Relaxed structures: Ni8Al

Films of Ni8Al with (001) faces were cut to different thicknesses. Each has the bulk's composition, and bare surfaces. The in-plane lattice was held at the bulk's, and all atoms relaxed.

The (001) surface of Ni8Al (I4/mmm), 3.5 Å film, spin-polarized, relaxed in PBEsol:
18
Lattice="7.3882 0 0 0 7.3882 0 0 0 14.7457" pbc="T T F"
Al 3.694 3.694 6.406
Ni 1.22 1.22 6.59
Ni 3.694 1.209 6.558
Ni 6.169 1.22 6.59
Ni 1.209 3.694 6.558
Ni 6.179 3.694 6.558
Ni 1.22 6.169 6.59
Ni 3.694 6.179 6.558
Ni 6.169 6.169 6.59
Ni 2.485 0 8.187
Ni 4.903 0 8.187
Ni 0 2.485 8.187
Ni 2.475 2.475 8.156
Ni 4.914 2.475 8.156
Ni 0 4.903 8.187
Ni 2.475 4.914 8.156
Ni 4.914 4.914 8.156
Al 0 0 8.34

The (001) surface of Ni8Al (I4/mmm), 5.2 Å film, spin-polarized, relaxed in PBEsol:
27
Lattice="7.3882 0 0 0 7.3882 0 0 0 16.4914" pbc="T T F"
Ni 1.236 1.236 6.535
Ni 6.152 1.236 6.535
Al 3.694 3.694 6.469
Ni 1.236 6.152 6.535
Ni 6.152 6.152 6.535
Ni 3.694 1.212 6.576
Ni 1.212 3.694 6.576
Ni 6.176 3.694 6.576
Ni 3.694 6.176 6.576
Al 0 0 8.246
Ni 2.456 0 8.246
Ni 4.932 0 8.246
Ni 2.447 2.447 8.246
Ni 4.941 2.447 8.246
Ni 0 2.456 8.246
Ni 0 4.932 8.246
Ni 2.447 4.941 8.246
Ni 4.941 4.941 8.246
Ni 3.694 1.212 9.916
Ni 1.212 3.694 9.916
Ni 6.176 3.694 9.916
Ni 3.694 6.176 9.916
Ni 1.236 1.236 9.956
Ni 6.152 1.236 9.956
Al 3.694 3.694 10.022
Ni 1.236 6.152 9.956
Ni 6.152 6.152 9.956

The (001) surface of Ni8Al (I4/mmm), 7.0 Å film, spin-polarized, relaxed in PBEsol:
36
Lattice="7.3882 0 0 0 7.3882 0 0 0 18.2371" pbc="T T F"
Ni 1.231 1.231 6.545
Ni 6.157 1.231 6.545
Al 3.694 3.694 6.454
Ni 1.231 6.157 6.545
Ni 6.157 6.157 6.545
Ni 3.694 1.209 6.569
Ni 1.209 3.694 6.569
Ni 6.179 3.694 6.569
Ni 3.694 6.179 6.569
Ni 2.465 0 8.249
Ni 4.924 0 8.249
Ni 2.448 2.448 8.215
Ni 4.94 2.448 8.215
Ni 0 2.465 8.249
Ni 0 4.924 8.249
Ni 2.448 4.94 8.215
Ni 4.94 4.94 8.215
Al 0 0 8.26
Ni 1.246 1.246 10.022
Ni 3.694 1.229 9.988
Ni 6.142 1.246 10.022
Ni 1.229 3.694 9.988
Al 3.694 3.694 9.977
Ni 6.159 3.694 9.988
Ni 1.246 6.142 10.022
Ni 6.142 6.142 10.022
Ni 3.694 6.159 9.988
Ni 2.485 0 11.668
Ni 4.903 0 11.668
Ni 0 2.485 11.668
Ni 2.463 2.463 11.692
Ni 4.925 2.463 11.692
Ni 0 4.903 11.668
Ni 2.463 4.925 11.692
Ni 4.925 4.925 11.692
Al 0 0 11.783
